Monoclinic Zr2NbAl9 from first principles

Zr2NbAl9 was derived from Ti2NbAl9 (C2/m; itself made from TiAl3 by substitution) by replacing Ti by Zr.

The DFT code relaxed the cell in PBEsol, with the DFT code's soft PAW datasets, plane waves to 420 eV, Gaussian smearing of 0.1 eV. A copy was also relaxed with the machine-learned potential PET-OMat-S.

Computing times, on virtual CPUs of a shared Intel Xeon (Granite Rapids) server
Method | k-points | One run
PBEsol | 9×9×3 | 1.7 min on 1 CPU
r2SCAN | 9×9×3 | 70 s on 1 CPU
PET-OMat-S | n/a | under 1 s on 1 CPU
One run is the wall time to compute the 12-atom cell from scratch, at fixed geometry with those k-points, plus any analysis of its bands, orbitals and charges, which differs between methods.

The density of states is a broadened average over interpolated bands, and can be 20% or more from the value at the Fermi level itself.

The crystal is monoclinic (C2/m). Its primitive cell in fractional coordinates:
a, b, c = 5.203, 5.203, 11.676 Å; α, β, γ = 112.01°, 112.01°, 43.9°
Al 0.5032 0.5032 0.1624
Al 0.7485 0.7485 0.0805
Al 0.2491 0.2491 0.2456
Al 0.5 0.5 0.5
Al 0.7503 0.7503 0.4159
Al 0.2497 0.2497 0.5841
Al 0.4968 0.4968 0.8376
Al 0.7509 0.7509 0.7544
Al 0.2515 0.2515 0.9195
Zr 0.0001 0.0001 0.331
Zr 0.9999 0.9999 0.669
Nb 0 0 0

Formation energy (eV/atom): PBEsol gives −0.460, PET-OMat-S gives −0.444
Volume per atom (Å³): PBEsol gives 16.71, PET-OMat-S gives 17.04
Bulk modulus (GPa): PET-OMat-S gives 108
Density of states within 0.4 eV of E_F (states/eV per atom): PBEsol gives 0.29

It has no band gap in PBEsol, and the states at the Fermi level are mainly Zr d and Nb d.

At 0 K, PET-OMat-S finds no imaginary vibration in a supercell of 48 atoms.